Computed properties of CdNiSi2O6 (C2/c)

CdNiSi2O6 was modelled from CaNiSi2O6 (C2/c) by replacing Ca by Cd.

VASP relaxed the cell in PBE, with PBE PAW potentials (O, Si, Ni, Cd), a 520 eV cutoff, Gaussian smearing of 0.02 eV. That geometry also served for the hybrid HSEsol (VASP) and r2SCAN (VASP). A copy was also relaxed with the machine-learned potential PET-OMat-S.

Computing times, on virtual CPUs of a shared server
Method | k-points | One run
PBE (VASP) | 4×4×4 | 5.6 min on 4 CPUs
r2SCAN (VASP) | 4×4×4 | 5.6 min on 16 CPUs
HSEsol (VASP) | 2×2×3 | 3.9 min on 16 CPUs
PET-OMat-S | n/a | under 1 s on 1 CPU
One run is the wall time to compute the 20-atom cell from scratch, at fixed geometry with those k-points, plus any analysis of its bands, orbitals and charges, which differs between methods.

Bulk CdNiSi2O6 was computed with parallel spins. At its relaxed geometry under PBE, one antiparallel start ends within 15 meV per magnetic atom, so the true order is left open.

The crystal is monoclinic, C2/c (No. 15), with a = 9.948 Å, b = 9.068 Å, c = 5.381 Å, β = 109.1°. Its sites are O 8f (0.352, 0.009, 0.025), 8f (0.365, 0.249, 0.326), 8f (0.117, 0.083, 0.142); Si 8f (0.291, 0.089, 0.245); Cd 4e (0, 0.280, 1/4); Ni 4e (0, 0.092, 3/4). Cd has 6 O at 2.25 to 2.60 Å; Si has 4 O at 1.62 to 1.68 Å; Ni has 6 O at 2.05 to 2.16 Å.

Property | Method and value
Band gap (eV) | PBE gives 1.60, HSEsol gives 4.08, r2SCAN gives 2.68
Formation energy (eV/atom) | PBE gives −2.004
Spin moment per atom (μB) | PBE gives 0.20, HSEsol gives 0.20, r2SCAN gives 0.20
Volume per atom (Å³) | PBE gives 11.47, PET-OMat-S gives 11.53
Bulk modulus (GPa) | PET-OMat-S gives 96
Harmonic-mean electron mass (m_e) | PBE gives 2.930, r2SCAN gives 0.421

In PBE the valence edge is mainly Ni d; the conduction edge is mainly Ni d.

At 0 K, PET-OMat-S finds no imaginary vibration in a supercell of 40 atoms.